Crystal record: GaBN2 (P-4m2)

GaBN2 was built from AlBP2 (P-4m2; itself made from AlP by substitution) by replacing Al by Ga, then replacing P by N.

We optimised the atoms and lattice with plane-wave r2SCAN in VASP, keeping the symmetry. We then ran G0W0@LDA (ABINIT) on the result. For comparison we relaxed it with PBEsol (VASP).

Computing times, on virtual CPUs of a shared Intel Xeon server
Method | k-points | One run
r2SCAN (VASP) | 10×10×7 | not given
PBEsol (VASP) | 10×10×7 | not given
r2SCAN+D4 (VASP) | 10×10×7 | not given
HSE06 (VASP) | 6×6×4 | not given
G0W0@LDA (ABINIT) | 5×5×3 | 7.2 min on 8 CPUs
One run is the wall time to compute the 4-atom cell from scratch, at fixed geometry with those k-points, plus any analysis of its bands, orbitals and charges, which differs between methods.

The G0W0@LDA k-mesh misses a band edge, which was reached by a step of 0.14 eV along the r2SCAN bands. The hardness isn't simulated, but is estimated as 0.151 times the shear modulus, by Teter's empirical rule. In tests on known covalent crystals, that was typically within 20% of the measured hardness, and at times 50% off. It leaves out the hardening of real samples by alloying, dopants and other defects.

Band gap (eV): r2SCAN gives 3.61, G0W0@LDA gives 4.57, PBEsol gives 3.01
Formation energy (eV/atom): r2SCAN gives −0.666, PBEsol gives −0.677
Volume per atom (Å³): r2SCAN gives 8.43, PBEsol gives 8.36
Bulk modulus (GPa): r2SCAN gives 268, PBEsol gives 264
Vickers hardness estimate (GPa): r2SCAN gives 27.6, PBEsol gives 27.1
Harmonic-mean electron mass (m_e): r2SCAN gives 0.458, PBEsol gives 0.459

In r2SCAN the gap is indirect; the valence edge is mainly N p; the conduction edge is mainly Ga p and N s.

At 0 K, PBEsol finds no imaginary vibration at the zone centre.

data_GaBN2
_symmetry_space_group_name_H-M 'P-4m2'
_symmetry_Int_Tables_number 115
_cell_length_a 2.824
_cell_length_b 2.824
_cell_length_c 4.227
_cell_angle_alpha 90
_cell_angle_beta 90
_cell_angle_gamma 90
loop_
_atom_site_label
_atom_site_fract_x
_atom_site_fract_y
_atom_site_fract_z
B1 0 0 0
Ga1 0.5 0.5 0.5
N1 0 0.5 0.1998